Relaxed structures: In3AlN2P2

One point defect at a time was put into In3AlN2P2: N vacancy (next to 4 In); Al vacancy; P vacancy. The perfect cell has 32 atoms. Its lattice was held, and the atoms relaxed.

In3AlN2P2 (Amm2), relaxed in r2SCAN:
{"group": "Amm2", "cell": {"a": 3.697, "b": 7.654, "c": 10.603}, "sites": [["Al", "2b", 0.5, 0, 0.9739], ["In", "2b", 0.5, 0, 0.4845], ["In", "4d", 0, 0.2486, 0.2724], ["N", "2a", 0, 0, 0.3749], ["N", "2a", 0, 0, 0.8901], ["P", "4e", 0.5, 0.2347, 0.1159]]}

In3AlN2P2 (Amm2), relaxed in PBEsol:
{"group": "Amm2", "cell": {"a": 3.686, "b": 7.632, "c": 10.561}, "sites": [["Al", "2b", 0.5, 0, 0.9719], ["In", "2b", 0.5, 0, 0.4856], ["In", "4d", 0, 0.2482, 0.2727], ["N", "2a", 0, 0, 0.3758], ["N", "2a", 0, 0, 0.8894], ["P", "4e", 0.5, 0.2336, 0.1159]]}

In3AlN2P2 (Amm2), relaxed in r2SCAN+D3(BJ):
{"group": "Amm2", "cell": {"a": 3.682, "b": 7.629, "c": 10.556}, "sites": [["Al", "2b", 0.5, 0, 0.9735], ["In", "2b", 0.5, 0, 0.4847], ["In", "4d", 0, 0.2488, 0.2726], ["N", "2a", 0, 0, 0.3749], ["N", "2a", 0, 0, 0.89], ["P", "4e", 0.5, 0.2344, 0.1158]]}

A neutral N vacancy (next to 4 In) in In3AlN2P2 (Amm2), 32-atom cell, relaxed in r2SCAN:
{"group": "Imm2", "cell": {"a": 7.654, "b": 14.786, "c": 10.603}, "sites": [["Al", "4d", 0, 0.1238, 0.0235], ["Al", "4d", 0, 0.3736, 0.0253], ["In", "4c", 0.2499, 0, 0.2291], ["In", "4c", 0.25, 0, 0.7154], ["In", "4d", 0, 0.1254, 0.5318], ["In", "4d", 0, 0.3774, 0.5126], ["In", "8e", 0.2472, 0.2471, 0.2285], ["N", "2a", 0, 0, 0.1091], ["N", "2b", 0, 0.5, 0.1053], ["N", "2b", 0, 0.5, 0.6272], ["N", "4d", 0, 0.248, 0.1084], ["N", "4d", 0, 0.255, 0.6286], ["P", "8e", 0.2339, 0.1232, 0.878], ["P", "8e", 0.2414, 0.3759, 0.8896]]}

A neutral N vacancy (next to 4 In) in In3AlN2P2 (Amm2), 32-atom cell, relaxed in PBEsol:
{"group": "Imm2", "cell": {"a": 7.632, "b": 14.744, "c": 10.561}, "sites": [["Al", "4d", 0, 0.1236, 0.025], ["Al", "4d", 0, 0.3735, 0.0273], ["In", "4c", 0.2482, 0, 0.7138], ["In", "4c", 0.2498, 0.5, 0.729], ["In", "4d", 0, 0.1253, 0.5327], ["In", "4d", 0, 0.3776, 0.5108], ["In", "8e", 0.2472, 0.2466, 0.2284], ["N", "2a", 0, 0, 0.1098], ["N", "2b", 0, 0.5, 0.1053], ["N", "2b", 0, 0.5, 0.6264], ["N", "4d", 0, 0.2477, 0.109], ["N", "4d", 0, 0.2557, 0.6282], ["P", "8e", 0.2326, 0.1231, 0.877], ["P", "8e", 0.2413, 0.3761, 0.8903]]}

A neutral N vacancy (next to 4 In) in In3AlN2P2 (Amm2), 32-atom cell, relaxed in r2SCAN+D3(BJ):
{"group": "Imm2", "cell": {"a": 7.629, "b": 14.728, "c": 10.556}, "sites": [["Al", "4d", 0, 0.1264, 0.0256], ["Al", "4d", 0, 0.3763, 0.0237], ["In", "4c", 0.2492, 0.5, 0.7148], ["In", "4c", 0.2498, 0.5, 0.229], ["In", "4d", 0, 0.1226, 0.512], ["In", "4d", 0, 0.3754, 0.533], ["In", "8e", 0.2469, 0.2531, 0.2284], ["N", "2a", 0, 0, 0.1052], ["N", "2a", 0, 0, 0.6271], ["N", "2b", 0, 0.5, 0.1091], ["N", "4d", 0, 0.2449, 0.6286], ["N", "4d", 0, 0.2522, 0.1083], ["P", "8e", 0.2334, 0.3768, 0.8776], ["P", "8e", 0.2418, 0.1241, 0.8901]]}

A neutral Al vacancy in In3AlN2P2 (Amm2), 32-atom cell, relaxed in r2SCAN (doubtful: the result may have an error that comes from the set-up or the analysis):
{"group": "Imm2", "cell": {"a": 7.654, "b": 14.786, "c": 10.603}, "sites": [["Al", "2b", 0, 0.5, 0.022], ["Al", "4d", 0, 0.2684, 0.0371], ["In", "2a", 0, 0, 0.5024], ["In", "2b", 0, 0.5, 0.5096], ["In", "4d", 0, 0.249, 0.5061], ["In", "8e", 0.2397, 0.1174, 0.7304], ["In", "8e", 0.244, 0.1301, 0.2161], ["N", "4d", 0, 0.1238, 0.6169], ["N", "4d", 0, 0.1686, 0.1378], ["N", "4d", 0, 0.3744, 0.616], ["N", "4d", 0, 0.3881, 0.1164], ["P", "4c", 0.1496, 0, 0.9042], ["P", "4c", 0.2318, 0.5, 0.8715], ["P", "8e", 0.2241, 0.2485, 0.885]]}

A neutral Al vacancy in In3AlN2P2 (Amm2), 32-atom cell, relaxed in PBEsol (doubtful: the result may have an error that comes from the set-up or the analysis):
{"group": "Imm2", "cell": {"a": 7.632, "b": 14.744, "c": 10.561}, "sites": [["Al", "2b", 0, 0.5, 0.0239], ["Al", "4d", 0, 0.2688, 0.0383], ["In", "2a", 0, 0, 0.5024], ["In", "2b", 0, 0.5, 0.5036], ["In", "4d", 0, 0.2486, 0.506], ["In", "8e", 0.2399, 0.1165, 0.7316], ["In", "8e", 0.2455, 0.1294, 0.2146], ["N", "4d", 0, 0.1236, 0.6175], ["N", "4d", 0, 0.1661, 0.1358], ["N", "4d", 0, 0.3748, 0.6145], ["N", "4d", 0, 0.3879, 0.1187], ["P", "4c", 0.1513, 0, 0.9069], ["P", "4c", 0.2308, 0.5, 0.872], ["P", "8e", 0.2235, 0.2492, 0.8845]]}

A neutral Al vacancy in In3AlN2P2 (Amm2), 32-atom cell, relaxed in r2SCAN+D3(BJ) (doubtful: the result may have an error that comes from the set-up or the analysis):
{"group": "Imm2", "cell": {"a": 7.629, "b": 14.728, "c": 10.556}, "sites": [["Al", "2b", 0, 0.5, 0.0227], ["Al", "4d", 0, 0.2687, 0.0372], ["In", "2a", 0, 0, 0.5026], ["In", "2b", 0, 0.5, 0.5058], ["In", "4d", 0, 0.2485, 0.5061], ["In", "8e", 0.2402, 0.1172, 0.7317], ["In", "8e", 0.2445, 0.1294, 0.2148], ["N", "4d", 0, 0.1236, 0.6179], ["N", "4d", 0, 0.1676, 0.1364], ["N", "4d", 0, 0.3747, 0.6148], ["N", "4d", 0, 0.3881, 0.1175], ["P", "4c", 0.1506, 0, 0.9063], ["P", "4c", 0.2314, 0.5, 0.8718], ["P", "8e", 0.2239, 0.2493, 0.8847]]}

A neutral P vacancy in In3AlN2P2 (Amm2), 32-atom cell, spin-polarized, relaxed in r2SCAN:
31
Lattice="0 7.6545 0 7.3932 -3.8272 -5.3017 -7.3932 -3.8272 -5.3017" pbc="T T T"
P 1.848 -1.789 -9.258
In -0.12 -1.85 -7.713
In 3.817 -1.85 -7.713
In -3.703 1.877 -7.744
In 0.001 1.909 -7.746
In 3.695 1.909 -7.746
N -3.734 0.005 -6.627
N -0.025 0.045 -6.603
N 3.722 0.045 -6.603
N -0.005 -3.831 -6.496
N 3.702 -3.831 -6.496
N -3.693 -3.939 -6.421
Al 1.848 -3.758 -5.798
Al -5.545 -3.893 -5.56
Al -1.859 -3.87 -5.572
Al 5.555 -3.87 -5.572
In -1.896 0.021 -5.464
In 5.593 0.021 -5.464
In 1.848 0.191 -5.477
In -5.545 0.047 -5.414
P 1.848 -2.018 -4.153
P -5.545 -2.044 -4.102
P -1.851 -2.04 -4.103
P 5.548 -2.04 -4.103
P -1.597 2.018 -3.989
P 5.293 2.018 -3.989
In 0.383 1.872 -2.384
In 3.313 1.872 -2.384
In 0.006 5.704 -2.443
N 0.038 3.832 -1.325
N -0.003 -0.112 -1.12

A neutral P vacancy in In3AlN2P2 (Amm2), 32-atom cell, spin-polarized, relaxed in PBEsol:
31
Lattice="0 7.6317 0 7.3722 -3.8159 -5.2803 -7.3722 -3.8159 -5.2803" pbc="T T T"
P 1.843 -1.771 -9.222
In -0.113 -1.837 -7.669
In 3.8 -1.837 -7.669
In -3.687 1.863 -7.713
In 0.008 1.9 -7.709
In 3.678 1.9 -7.709
N -3.727 -0.005 -6.601
N -0.013 0.051 -6.552
N 3.699 0.051 -6.552
N -0.003 -3.82 -6.471
N 3.69 -3.82 -6.471
N -3.685 -3.926 -6.415
Al 1.843 -3.732 -5.784
Al -5.529 -3.88 -5.567
Al -1.853 -3.858 -5.572
Al 5.539 -3.858 -5.572
In -5.529 0.049 -5.385
In -1.895 0.021 -5.434
In 5.581 0.021 -5.434
In 1.843 0.189 -5.409
P -5.529 -2.044 -4.093
P -1.853 -2.041 -4.086
P 1.843 -2.019 -4.127
P 5.54 -2.041 -4.086
P -1.605 2.022 -3.973
P 5.291 2.022 -3.973
In 0.378 1.861 -2.388
In 3.308 1.861 -2.388
In 0.001 5.679 -2.432
N 0.041 3.811 -1.321
N -0.001 -0.11 -1.135

A neutral P vacancy in In3AlN2P2 (Amm2), 32-atom cell, spin-polarized, relaxed in r2SCAN+D3(BJ):
31
Lattice="0 7.6286 0 7.3639 -3.8143 -5.2779 -7.3639 -3.8143 -5.2779" pbc="T T T"
P 1.841 -1.782 -9.215
In -0.114 -1.842 -7.664
In 3.796 -1.842 -7.664
In -3.691 1.869 -7.715
In 0.002 1.903 -7.707
In 3.68 1.903 -7.707
N -3.723 0 -6.606
N -0.02 0.05 -6.562
N 3.702 0.05 -6.562
N -0.009 -3.82 -6.464
N 3.691 -3.82 -6.464
N -3.681 -3.926 -6.4
Al 1.841 -3.762 -5.764
Al -1.853 -3.859 -5.554
Al 5.535 -3.859 -5.554
Al -5.523 -3.882 -5.542
In -5.523 0.046 -5.389
In -1.894 0.022 -5.439
In 5.576 0.022 -5.439
In 1.841 0.225 -5.424
P -5.523 -2.04 -4.086
P -1.847 -2.036 -4.089
P 1.841 -2.006 -4.145
P 5.529 -2.036 -4.089
P -1.6 2.014 -3.969
P 5.282 2.014 -3.969
In 0.382 1.86 -2.385
In 3.3 1.86 -2.385
In 0.009 5.683 -2.437
N 0.041 3.814 -1.328
N -0.001 -0.112 -1.122
